Relaxed structures: MgZnO2

One point defect at a time was put into MgZnO2: O vacancy; F interstitial. The perfect cell has 28 atoms. Its lattice was held, and the atoms relaxed.

A neutral F interstitial in MgZnO2 (R-3m), 28-atom cell, spin-polarized, relaxed in r2SCAN (VASP):
29
Lattice="-3.0005 -3.4647 -4.876 4.5008 -0.8662 -4.876 1.5003 -4.3309 4.876" pbc="T T T"
Mg 1.499 -4.339 -9.573
O 1.872 -4.115 -7.531
F 1.403 -4.452 -5.45
Mg 3.004 -3.471 -4.855
Mg -0.048 -3.467 -4.804
Mg 1.441 -6.201 -4.739
O -1.275 -2.395 -3.854
O 1.28 -7.832 -3.712
O 2.979 -5.214 -3.661
O 4.451 -2.783 -3.748
O 1.496 -2.6 -3.666
O -0.046 -5.242 -3.609
Zn 3.004 -1.749 -2.522
Zn -0.018 -7.019 -2.374
Zn 2.983 -6.661 -2.352
Zn 1.497 -4.271 -2.443
Zn 4.521 -4.317 -2.403
Zn -0.025 -1.715 -2.4
Zn -1.361 -4.566 -2.347
O 1.501 -6.048 -1.177
O -0.013 -3.474 -1.179
O 2.987 -3.418 -1.192
O -1.539 -6.088 -1.071
O 4.508 -6.053 -1.116
O 1.518 -0.877 -1.123
Mg 2.93 -5.207 0.032
Mg -0.008 -5.112 0.009
Mg 1.489 -2.607 0.012
O 1.476 -4.305 1.208

A neutral F interstitial in MgZnO2 (R-3m), 28-atom cell, spin-polarized, relaxed in PBEsol (VASP):
29
Lattice="-3.0071 -3.4723 -4.8732 4.5106 -0.8681 -4.8732 1.5035 -4.3403 4.8732" pbc="T T T"
Mg 1.496 -4.353 -9.581
O 1.865 -4.131 -7.57
F 1.412 -4.46 -5.458
Mg 3.011 -3.48 -4.852
Mg -0.047 -3.477 -4.8
Mg 1.445 -6.215 -4.732
O -1.247 -2.378 -3.83
O 1.27 -7.851 -3.702
O 2.98 -5.23 -3.655
O 4.46 -2.801 -3.738
O 1.508 -2.608 -3.66
O -0.045 -5.248 -3.605
Zn 3.016 -1.752 -2.526
Zn -0.022 -7.026 -2.371
Zn 2.995 -6.687 -2.351
Zn 1.501 -4.282 -2.442
Zn 4.524 -4.333 -2.396
Zn -0.008 -1.711 -2.387
Zn -1.374 -4.574 -2.349
O 1.503 -6.065 -1.181
O -0.016 -3.481 -1.183
O 2.993 -3.421 -1.195
O -1.54 -6.103 -1.067
O 4.517 -6.065 -1.114
O 1.513 -0.875 -1.117
Mg 2.928 -5.222 0.033
Mg -0.01 -5.119 0.009
Mg 1.495 -2.614 0.013
O 1.479 -4.308 1.214
